Crystal record: Ir12Sn3Ge (P-42m)

This crystal was derived from Ir3Ge (I4/mcm) by replacing 75% of the Ge by Sn in an ordered pattern.

Structure relaxed by r2SCAN in the program VASP. Also run on that structure: r2SCAN-L (VASP). Relaxed separately: PBEsol (GPAW) and the machine-learned potential PET-OMat-S.

Computing times, on virtual CPUs of a shared Intel Xeon server
Method | k-points | One run
r2SCAN (VASP) | 6×6×4 | not given
r2SCAN (GPAW) | 6×6×4 | 5 min on 8 CPUs
PBEsol (GPAW) | 6×6×4 | 2.4 min on 8 CPUs
r2SCAN-L (VASP) | 6×6×4 | not given
PET-OMat-S | n/a | under 1 s on 1 CPU
One run is the wall time to compute the 16-atom cell from scratch, at fixed geometry with those k-points, plus any analysis of its bands, orbitals and charges, which differs between methods.

r2SCAN-L is an orbital-free form of r2SCAN, which takes the density's Laplacian in place of the kinetic energy density. The density of states is a broadened average over interpolated bands, and can be 20% or more from the value at the Fermi level itself.

data_Ir12Sn3Ge
_symmetry_space_group_name_H-M 'P-42m'
_symmetry_Int_Tables_number 111
_cell_length_a 5.39
_cell_length_b 5.39
_cell_length_c 8.477
_cell_angle_alpha 90
_cell_angle_beta 90
_cell_angle_gamma 90
loop_
_atom_site_label
_atom_site_fract_x
_atom_site_fract_y
_atom_site_fract_z
Sn1 0 0 0.5
Sn2 0.5 0.5 0
Sn3 0.5 0.5 0.5
Ge1 0 0 0
Ir1 0 0.5 0.5
Ir2 0 0.5 0
Ir3 0.1927 0.1927 0.7612
Ir4 0.3005 0.3005 0.2491

At 0 K, PET-OMat-S finds no imaginary vibration in a supercell of 64 atoms. In r2SCAN it is unstable against its elements.

Property | r2SCAN | PBEsol | PET-OMat-S | r2SCAN-L
Formation energy (eV/atom) | 0.040 | 0.049 | 0.047 | n/a
Volume per atom (Å³) | 15.39 | 15.11 | 15.68 | n/a
Bulk modulus (GPa) | n/a | n/a | 251 | n/a
Density of states within 0.4 eV of E_F (states/eV per atom) | 0.64 | 0.70 | n/a | 0.71

It has no band gap in r2SCAN, and the states at the Fermi level are mainly Ir d.